Relaxed structures: CsY2TlSe4

Films of CsY2TlSe4 with (11-20) faces were cut to different thicknesses. Each has the bulk's composition, and bare surfaces. Indices refer to the conventional cell of the ordered crystal (P-6m2). The in-plane lattice was held at the bulk's, and all atoms relaxed.

The (11-20) surface of CsY2TlSe4 (P-6m2), 4.1 Å film, relaxed in r2SCAN (VASP):
16
Lattice="16.1171 0 0 0 7.2796 0 0 0 15.0693" pbc="T T F"
Cs 0 3.323 6.04
Se 2.529 0.684 6.376
Se 13.589 0.684 6.376
Se 5.856 4.109 6.373
Se 10.261 4.109 6.373
Tl 8.059 1.704 6.471
Y 4.184 6.039 7.373
Y 11.933 6.039 7.373
Y 4.184 2.4 7.696
Y 11.933 2.4 7.696
Tl 8.059 5.344 8.599
Se 5.856 0.469 8.697
Se 10.261 0.469 8.697
Se 2.529 4.324 8.693
Se 13.589 4.324 8.693
Cs 0 6.963 9.03

The (11-20) surface of CsY2TlSe4 (P-6m2), 4.1 Å film, relaxed in PBEsol (VASP):
16
Lattice="15.8497 0 0 0 7.1762 0 0 0 15.0693" pbc="T T F"
Cs 0 3.297 6.077
Se 2.456 0.704 6.394
Se 13.393 0.704 6.394
Se 5.78 4.024 6.378
Se 10.07 4.024 6.378
Tl 7.925 1.644 6.521
Y 4.113 5.957 7.337
Y 11.736 5.957 7.337
Y 4.113 2.369 7.732
Y 11.736 2.369 7.732
Tl 7.925 5.232 8.548
Se 5.78 0.436 8.692
Se 10.07 0.436 8.692
Se 2.456 4.293 8.675
Se 13.393 4.293 8.675
Cs 0 6.885 8.992

The (11-20) surface of CsY2TlSe4 (P-6m2), 6.2 Å film, relaxed in r2SCAN (VASP):
24
Lattice="16.1171 0 0 0 7.2796 0 0 0 17.1385" pbc="T T F"
Cs 0 3.236 5.897
Tl 8.059 1.961 5.971
Se 2.758 0.997 6.393
Se 13.359 0.997 6.393
Se 5.682 3.763 6.445
Se 10.435 3.763 6.445
Y 4.24 6.059 6.782
Y 11.877 6.059 6.782
Se 5.915 0.046 8.569
Se 10.203 0.046 8.569
Y 4.192 2.366 8.569
Y 11.925 2.366 8.569
Se 2.529 4.736 8.569
Se 13.588 4.736 8.569
Tl 8.059 4.841 8.569
Cs 0 7.271 8.569
Y 4.24 6.059 10.356
Y 11.877 6.059 10.356
Se 2.758 0.997 10.746
Se 13.359 0.997 10.746
Se 5.682 3.763 10.694
Se 10.435 3.763 10.694
Tl 8.059 1.961 11.167
Cs 0 3.236 11.242

The (11-20) surface of CsY2TlSe4 (P-6m2), 6.2 Å film, relaxed in PBEsol (VASP):
24
Lattice="15.8497 0 0 0 7.1762 0 0 0 17.1385" pbc="T T F"
Cs 0 3.207 5.952
Tl 7.925 1.86 6.102
Se 2.694 1.004 6.418
Se 13.156 1.004 6.418
Se 5.605 3.697 6.477
Se 10.245 3.697 6.477
Y 4.172 5.981 6.797
Y 11.677 5.981 6.797
Cs 0 0.005 8.569
Se 5.849 0.041 8.569
Se 10 0.041 8.569
Y 4.12 2.34 8.569
Y 11.73 2.34 8.569
Se 2.469 4.687 8.569
Se 13.381 4.687 8.569
Tl 7.925 4.758 8.569
Y 4.172 5.981 10.342
Y 11.677 5.981 10.342
Se 2.694 1.004 10.72
Se 13.156 1.004 10.72
Se 5.605 3.697 10.661
Se 10.245 3.697 10.661
Tl 7.925 1.86 11.037
Cs 0 3.207 11.187

The (11-20) surface of CsY2TlSe4 (P-6m2), 8.3 Å film, relaxed in r2SCAN (VASP):
32
Lattice="16.1171 0 0 0 7.2796 0 0 0 19.2078" pbc="T T F"
Cs 0 3.308 5.872
Tl 8.059 1.811 6.239
Se 2.764 0.981 6.3
Se 13.353 0.981 6.3
Se 5.73 3.811 6.406
Se 10.387 3.811 6.406
Y 4.222 6.054 6.933
Y 11.895 6.054 6.933
Y 4.17 2.393 8.31
Y 11.947 2.393 8.31
Cs 0 7.236 8.345
Tl 8.059 4.979 8.404
Se 2.529 4.732 8.598
Se 13.588 4.732 8.598
Se 5.79 0.056 8.707
Se 10.328 0.056 8.707
Se 5.79 3.695 10.5
Se 10.328 3.695 10.5
Se 2.529 1.093 10.61
Se 13.588 1.093 10.61
Tl 8.059 1.339 10.804
Cs 0 3.596 10.863
Y 4.17 6.032 10.898
Y 11.947 6.032 10.898
Y 4.222 2.414 12.275
Y 11.895 2.414 12.275
Se 5.73 0.171 12.802
Se 10.387 0.171 12.802
Se 2.764 4.621 12.908
Se 13.353 4.621 12.908
Tl 8.059 5.451 12.969
Cs 0 6.948 13.335

The (11-20) surface of CsY2TlSe4 (P-6m2), 8.3 Å film, relaxed in PBEsol (VASP):
32
Lattice="15.8497 0 0 0 7.1762 0 0 0 19.2078" pbc="T T F"
Cs 0 3.283 5.959
Se 2.696 0.986 6.345
Se 13.154 0.986 6.345
Tl 7.925 1.702 6.415
Se 5.658 3.744 6.463
Se 10.191 3.744 6.463
Y 4.154 5.972 6.954
Y 11.695 5.972 6.954
Y 4.095 2.362 8.345
Y 11.754 2.362 8.345
Tl 7.925 4.895 8.41
Cs 0 7.146 8.361
Se 2.467 4.685 8.617
Se 13.382 4.685 8.617
Se 5.722 0.051 8.72
Se 10.127 0.051 8.72
Se 5.722 3.639 10.488
Se 10.127 3.639 10.488
Se 2.467 1.097 10.59
Se 13.382 1.097 10.59
Tl 7.925 1.307 10.798
Cs 0 3.558 10.847
Y 4.095 5.951 10.863
Y 11.754 5.951 10.863
Y 4.154 2.384 12.254
Y 11.695 2.384 12.254
Se 5.658 0.156 12.745
Se 10.191 0.156 12.745
Tl 7.925 5.29 12.793
Se 2.696 4.574 12.863
Se 13.154 4.574 12.863
Cs 0 6.871 13.249

The (11-20) surface of CsY2TlSe4 (P-6m2), 10.3 Å film, relaxed in r2SCAN (VASP):
40
Lattice="16.1171 0 0 0 7.2796 0 0 0 21.2771" pbc="T T F"
Cs 0 3.266 5.782
Tl 8.059 1.886 6.009
Se 2.795 1.008 6.295
Se 13.323 1.008 6.295
Se 5.777 3.801 6.466
Se 10.34 3.801 6.466
Y 4.268 6.07 6.823
Y 11.849 6.07 6.823
Cs 0 0.015 8.35
Y 4.171 2.384 8.435
Y 11.946 2.384 8.435
Se 2.538 4.775 8.498
Se 13.579 4.775 8.498
Tl 8.059 4.856 8.574
Se 5.827 0.027 8.65
Se 10.29 0.027 8.65
Se 2.613 1.171 10.639
Se 13.504 1.171 10.639
Tl 8.059 1.411 10.639
Cs 0 3.562 10.639
Se 5.63 3.604 10.639
Se 10.487 3.604 10.639
Y 4.14 6.038 10.639
Y 11.977 6.038 10.639
Se 5.827 0.027 12.627
Se 10.29 0.027 12.627
Tl 8.059 4.856 12.703
Y 4.171 2.384 12.842
Y 11.946 2.384 12.842
Se 2.538 4.775 12.779
Se 13.579 4.775 12.779
Cs 0 0.015 12.928
Y 4.268 6.07 14.454
Y 11.849 6.07 14.454
Se 5.777 3.801 14.812
Se 10.34 3.801 14.812
Se 2.795 1.008 14.982
Se 13.323 1.008 14.982
Tl 8.059 1.886 15.268
Cs 0 3.266 15.495

The (11-20) surface of CsY2TlSe4 (P-6m2), 10.3 Å film, relaxed in PBEsol (VASP):
40
Lattice="15.8497 0 0 0 7.1762 0 0 0 21.2771" pbc="T T F"
Cs 0 3.234 5.875
Tl 7.925 1.766 6.21
Se 2.731 1.009 6.352
Se 13.118 1.009 6.352
Se 5.701 3.735 6.53
Se 10.148 3.735 6.53
Y 4.204 5.988 6.865
Y 11.646 5.988 6.865
Cs 0 0.024 8.378
Y 4.101 2.355 8.47
Y 11.749 2.355 8.47
Se 2.479 4.72 8.529
Se 13.371 4.72 8.529
Tl 7.925 4.779 8.609
Se 5.763 0.027 8.683
Se 10.087 0.027 8.683
Se 2.547 1.167 10.639
Se 13.303 1.167 10.639
Tl 7.925 1.394 10.639
Cs 0 3.524 10.639
Se 5.57 3.553 10.639
Se 10.28 3.553 10.639
Y 4.071 5.956 10.639
Y 11.779 5.956 10.639
Se 5.763 0.027 12.594
Se 10.087 0.027 12.594
Se 2.479 4.72 12.748
Se 13.371 4.72 12.748
Tl 7.925 4.779 12.668
Y 4.101 2.355 12.807
Y 11.749 2.355 12.807
Cs 0 0.024 12.899
Y 4.204 5.988 14.412
Y 11.646 5.988 14.412
Se 5.701 3.735 14.748
Se 10.148 3.735 14.748
Se 2.731 1.009 14.925
Se 13.118 1.009 14.925
Tl 7.925 1.766 15.067
Cs 0 3.234 15.402
